Relaxed structures: Sc

Biaxial strain was applied to pure Sc in the (10-10) plane. Positive strain is tensile. The atoms and the rest of the lattice relaxed, so that the only stress is the imposed one.

Sc (P63/mmc), relaxed in WC (SIESTA):
{"group": "P6_3/mmc", "cell": {"a": 3.275, "c": 5.081}, "sites": [["Sc", "2c", "1/3", "2/3", 0.25]]}

Sc (P63/mmc), +0.75% biaxial strain in the (10-10) plane, relaxed in r2SCAN (our DFT code):
{"group": "Cmcm", "cell": {"a": 3.354, "b": 5.735, "c": 5.23}, "sites": [["Sc", "4c", 0, 0.3317, 0.75]]}

Sc (P63/mmc), +0.75% biaxial strain in the (10-10) plane, relaxed in PBEsol (our DFT code):
{"group": "Cmcm", "cell": {"a": 3.302, "b": 5.65, "c": 5.12}, "sites": [["Sc", "4c", 0, 0.3321, 0.75]]}

Sc (P63/mmc), +1.5% biaxial strain in the (10-10) plane, relaxed in r2SCAN (our DFT code):
{"group": "Cmcm", "cell": {"a": 3.379, "b": 5.704, "c": 5.269}, "sites": [["Sc", "4c", 0, 0.3301, 0.75]]}

Sc (P63/mmc), +1.5% biaxial strain in the (10-10) plane, relaxed in PBEsol (our DFT code):
{"group": "Cmcm", "cell": {"a": 3.326, "b": 5.623, "c": 5.158}, "sites": [["Sc", "4c", 0, 0.3309, 0.75]]}

Sc (P63/mmc), +2.25% biaxial strain in the (10-10) plane, relaxed in r2SCAN (our DFT code):
{"group": "Cmcm", "cell": {"a": 3.404, "b": 5.674, "c": 5.308}, "sites": [["Sc", "4c", 0, 0.3285, 0.75]]}

Sc (P63/mmc), +2.25% biaxial strain in the (10-10) plane, relaxed in PBEsol (our DFT code):
{"group": "Cmcm", "cell": {"a": 3.351, "b": 5.597, "c": 5.196}, "sites": [["Sc", "4c", 0, 0.3298, 0.75]]}

Sc (P63/mmc), +2.25% biaxial strain in the (10-10) plane, relaxed in WC (SIESTA):
{"group": "Cmcm", "cell": {"a": 3.349, "b": 5.596, "c": 5.195}, "sites": [["Sc", "4c", 0, 0.3294, 0.75]]}

Sc (P63/mmc), +2.25% biaxial strain in the (10-10) plane, other dimensions held, relaxed in r2SCAN (our DFT code):
{"group": "Cmcm", "cell": {"a": 3.404, "b": 5.766, "c": 5.308}, "sites": [["Sc", "4c", 0, 0.3306, 0.75]]}

Sc (P63/mmc), +2.25% biaxial strain in the (10-10) plane, other dimensions held, relaxed in PBEsol (our DFT code):
{"group": "Cmcm", "cell": {"a": 3.351, "b": 5.676, "c": 5.196}, "sites": [["Sc", "4c", 0, 0.3312, 0.75]]}
